Crystal record: NbW3Mo2C3 (P3m1)

The starting structure is that of Mo2C (P-3m1), with 1/2 of the Mo replaced by W and 1/6 of the Mo replaced by Nb in one ordered arrangement.

Our DFT code relaxed the cell in r2SCAN, with our DFT code's soft PAW datasets, plane waves to 500 eV, Gaussian smearing of 0.1 eV. A copy was also relaxed with PBEsol (our DFT code).

Computing times, on virtual CPUs of a shared AMD EPYC server
Method | k-points | One run
r2SCAN (our DFT code) | 12×12×2 | 53 s on 1 CPU
PBEsol (our DFT code) | 12×12×2 | 30 s on 1 CPU
r2SCAN-L (VASP) | 12×12×2 | not given
revTPSS (VASP) | 12×12×2 | not given
HSE06 (our DFT code) | 11×11×2 | 62 s on 4 CPUs
One run is the wall time to compute the 9-atom cell from scratch, at fixed geometry with those k-points, plus any analysis of its bands, orbitals and charges, which differs between methods.

The formation energy's elemental references include diamond-cubic C. The resistivity is only the part that phonons cause in a perfect, ordered crystal, by the Boltzmann equation with harmonic phonons and no thermal expansion. In tests, half of 74 compounds measured 1.1 to 2 times r2SCAN's value, or 1.2 to 2.1 times PBEsol's, in part from their defects. A quarter measured more, carbides often several times as much, and a few about a third less than was computed. Spin-orbit coupling is left out, and can matter with W: in tests with Ta, W, Re, Ir and Pt, leaving it out put the resistivity 4 to 36% low. The mean over directions is the inverse of the mean conductivity, and is near a polycrystal's value.

The crystal is trigonal (P3m1). Its primitive cell in JSON:
{"lattice_angstrom": [[3.0708, 0.0, 0.0], [-1.5354, 2.6594, 0.0], [0.0, 0.0, 14.0326]], "species": ["C", "C", "C", "Nb", "Mo", "Mo", "W", "W", "W"], "fractional": [[0.3333, 0.6667, 0.1619], [0.3333, 0.6667, 0.5027], [0.3333, 0.6667, 0.8333], [0.0, 0.0, 0.2507], [0.6667, 0.3333, 0.0795], [0.6667, 0.3333, 0.7499], [0.6667, 0.3333, 0.4202], [0.0, 0.0, 0.5867], [0.0, 0.0, 0.9152]]}

At 0 K, r2SCAN finds no imaginary vibration in a supercell of 450 atoms.

Formation energy (eV/atom): r2SCAN gives −0.145, PBEsol gives −0.172
Volume per atom (Å³): r2SCAN gives 12.73, PBEsol gives 12.54
Resistivity from phonons at 300 K (mean over directions), in μΩ cm: r2SCAN gives 16.4, PBEsol gives 14.5
Bulk modulus (GPa): PBEsol gives 303

It has no band gap in r2SCAN, and the states at the Fermi level are mainly W d and Mo d. It has none in HSE06 either.